Crystal record: NbTaCSi (P4/mmm)

This crystal was derived from HfTaCSi (P4/mmm; itself made from TaC by substitution) by replacing Hf by Nb.

Method
We optimised the atoms and lattice with plane-wave PBE in GPAW, keeping the symmetry. For comparison we relaxed it with the machine-learned potential MACE-MPA-0.

Computing times, on virtual CPUs of a shared server
Method | k-points | One run
PBE (GPAW) | 11×11×8 | 80 s on 2 CPUs
MACE-MPA-0 | n/a | under 1 s on 1 CPU
One run is the wall time to compute the 4-atom cell from scratch, at fixed geometry with those k-points, plus any analysis of its bands, orbitals and charges, which differs between methods.

A machine-learned potential finds that this structure, once disturbed, distorts and gains at least 80 meV per atom. The density of states is a broadened average over interpolated bands, and can be 20% or more from the value at the Fermi level itself. The formation energy's elemental references include diamond-cubic C. The Fermi velocity is from interpolated bands, which at times puts it 10 to 20% too low.

Structure
data_NbTaCSi
_symmetry_space_group_name_H-M 'P4/mmm'
_symmetry_Int_Tables_number 123
_cell_length_a 3.437
_cell_length_b 3.437
_cell_length_c 4.816
_cell_angle_alpha 90
_cell_angle_beta 90
_cell_angle_gamma 90
loop_
_atom_site_label
_atom_site_fract_x
_atom_site_fract_y
_atom_site_fract_z
C1 0 0 0.5
Si1 0.5 0.5 0
Nb1 0.5 0.5 0.5
Ta1 0 0 0

Properties
Formation energy (eV/atom): PBE gives 0.058, MACE-MPA-0 gives 0.004
Volume per atom (Å³): PBE gives 14.22, MACE-MPA-0 gives 13.88
Bulk modulus (GPa): MACE-MPA-0 gives 213
Density of states at E_F (states/eV per atom): PBE gives 0.52
Mean Fermi velocity (10⁵ m/s): PBE gives 5.9

It has no band gap in PBE, and the states at the Fermi level are mainly Nb d and Ta d.

Stability
At 0 K, MACE-MPA-0 finds it unstable, with imaginary vibration at the zone centre (down to 30i cm⁻¹). In PBE it is unstable against its elements.